Relaxed structures: Nb8Al

In Nb8Al, every Al atom was replaced by Ga, In, Sn or Tl. Each began in the structure of Nb8Al, and the atoms and the lattice relaxed within its symmetry.

Nb8Al (Fmmm), relaxed in r2SCAN+D3(BJ):
{"group": "Fmmm", "cell": {"a": 4.593, "b": 9.775, "c": 14.031}, "sites": [["Al", "4a", 0, 0, 0], ["Nb", "8h", 0, 0.1725, 0.5], ["Nb", "8i", 0, 0, 0.339], ["Nb", "16m", 0, 0.1647, 0.1664]]}

Nb8Ga (Fmmm), relaxed in PBEsol:
{"group": "Fmmm", "cell": {"a": 4.576, "b": 9.738, "c": 13.944}, "sites": [["Ga", "4a", 0, 0, 0], ["Nb", "8h", 0, 0.1709, 0.5], ["Nb", "8i", 0, 0, 0.3378], ["Nb", "16m", 0, 0.1652, 0.1661]]}

Nb8Ga (Fmmm), relaxed in r2SCAN+D3(BJ):
{"group": "Fmmm", "cell": {"a": 4.586, "b": 9.786, "c": 13.979}, "sites": [["Ga", "4a", 0, 0, 0], ["Nb", "8h", 0, 0.1706, 0.5], ["Nb", "8i", 0, 0, 0.338], ["Nb", "16m", 0, 0.1647, 0.1659]]}

Nb8Ga (Fmmm), relaxed in HSE06:
{"group": "Fmmm", "cell": {"a": 4.581, "b": 9.841, "c": 14.027}, "sites": [["Ga", "4a", 0, 0, 0], ["Nb", "8h", 0, 0.1714, 0.5], ["Nb", "8i", 0, 0, 0.3382], ["Nb", "16m", 0, 0.1641, 0.166]]}

Nb8In (Fmmm), relaxed in PBEsol:
{"group": "Fmmm", "cell": {"a": 4.637, "b": 9.836, "c": 14.112}, "sites": [["In", "4a", 0, 0, 0], ["Nb", "8h", 0, 0.1763, 0.5], ["Nb", "8i", 0, 0, 0.3367], ["Nb", "16m", 0, 0.167, 0.1693]]}

Nb8In (Fmmm), relaxed in r2SCAN+D3(BJ):
{"group": "Fmmm", "cell": {"a": 4.649, "b": 9.88, "c": 14.163}, "sites": [["In", "4a", 0, 0, 0], ["Nb", "8h", 0, 0.1765, 0.5], ["Nb", "8i", 0, 0, 0.337], ["Nb", "16m", 0, 0.1665, 0.1693]]}

Nb8In (Fmmm), relaxed in HSE06:
{"group": "Fmmm", "cell": {"a": 4.645, "b": 9.936, "c": 14.197}, "sites": [["In", "4a", 0, 0, 0], ["Nb", "8h", 0, 0.1784, 0.5], ["Nb", "8i", 0, 0, 0.3371], ["Nb", "16m", 0, 0.1658, 0.17]]}

Nb8Sn (Fmmm), relaxed in PBEsol:
{"group": "Fmmm", "cell": {"a": 4.648, "b": 9.826, "c": 14.097}, "sites": [["Nb", "8h", 0, 0.1759, 0.5], ["Nb", "8i", 0, 0, 0.3361], ["Nb", "16m", 0, 0.1664, 0.1692], ["Sn", "4a", 0, 0, 0]]}

Nb8Sn (Fmmm), relaxed in r2SCAN+D3(BJ):
{"group": "Fmmm", "cell": {"a": 4.662, "b": 9.861, "c": 14.153}, "sites": [["Nb", "8h", 0, 0.176, 0.5], ["Nb", "8i", 0, 0, 0.3365], ["Nb", "16m", 0, 0.166, 0.169], ["Sn", "4a", 0, 0, 0]]}

Nb8Sn (Fmmm), relaxed in HSE06:
{"group": "Fmmm", "cell": {"a": 4.662, "b": 9.892, "c": 14.199}, "sites": [["Nb", "8h", 0, 0.177, 0.5], ["Nb", "8i", 0, 0, 0.3368], ["Nb", "16m", 0, 0.1656, 0.1692], ["Sn", "4a", 0, 0, 0]]}

Nb8Tl (Fmmm), relaxed in PBEsol:
{"group": "Fmmm", "cell": {"a": 4.649, "b": 9.873, "c": 14.115}, "sites": [["Nb", "8h", 0, 0.1769, 0.5], ["Nb", "8i", 0, 0, 0.3359], ["Nb", "16m", 0, 0.1674, 0.1699], ["Tl", "4a", 0, 0, 0]]}

Nb8Tl (Fmmm), relaxed in r2SCAN+D3(BJ):
{"group": "Fmmm", "cell": {"a": 4.661, "b": 9.92, "c": 14.16}, "sites": [["Nb", "8h", 0, 0.1772, 0.5], ["Nb", "8i", 0, 0, 0.3362], ["Nb", "16m", 0, 0.1669, 0.1699], ["Tl", "4a", 0, 0, 0]]}

Nb8Tl (Fmmm), relaxed in HSE06:
{"group": "Fmmm", "cell": {"a": 4.66, "b": 9.965, "c": 14.188}, "sites": [["Nb", "8h", 0, 0.1794, 0.5], ["Nb", "8i", 0, 0, 0.3365], ["Nb", "16m", 0, 0.1664, 0.1706], ["Tl", "4a", 0, 0, 0]]}

Nb8Tl (Fmmm), held on the lattice of Nb8Al, relaxed in r2SCAN:
{"group": "Fmmm", "cell": {"a": 4.62, "b": 9.832, "c": 14.113}, "sites": [["Nb", "8h", 0, 0.177, 0.5], ["Nb", "8i", 0, 0, 0.3363], ["Nb", "16m", 0, 0.1669, 0.1697], ["Tl", "4a", 0, 0, 0]]}

Nb8Tl (Fmmm), held on the lattice of Nb8Al, relaxed in PBEsol:
{"group": "Fmmm", "cell": {"a": 4.584, "b": 9.732, "c": 13.991}, "sites": [["Nb", "8h", 0, 0.1765, 0.5], ["Nb", "8i", 0, 0, 0.3361], ["Nb", "16m", 0, 0.1673, 0.1696], ["Tl", "4a", 0, 0, 0]]}

Nb8Tl (Fmmm), held on the lattice of Nb8Al, relaxed in r2SCAN+D3(BJ):
{"group": "Fmmm", "cell": {"a": 4.594, "b": 9.776, "c": 14.027}, "sites": [["Nb", "8h", 0, 0.1769, 0.5], ["Nb", "8i", 0, 0, 0.3364], ["Nb", "16m", 0, 0.1668, 0.1696], ["Tl", "4a", 0, 0, 0]]}

Nb8Tl (Fmmm), held on the lattice of Nb8Al, relaxed in HSE06:
{"group": "Fmmm", "cell": {"a": 4.588, "b": 9.826, "c": 14.072}, "sites": [["Nb", "8h", 0, 0.1788, 0.5], ["Nb", "8i", 0, 0, 0.3368], ["Nb", "16m", 0, 0.1662, 0.1702], ["Tl", "4a", 0, 0, 0]]}
